Relaxed structures: PbTiO3

The crystal structure of PbTiO3 was changed from R3m to Amm2, P4mm or Pm-3m. The composition was held, and the atoms and the lattice relaxed within each structure's symmetry.

PbTiO3 (R3m), relaxed in PBE (GPAW):
{"group": "R3m", "cell": {"a": 5.641, "c": 7.047}, "sites": [["O", "9b", 0.0032, 0.5016, 0.9734], ["Pb", "3a", 0, 0, 0.0367], ["Ti", "3a", 0, 0, 0.5143]]}
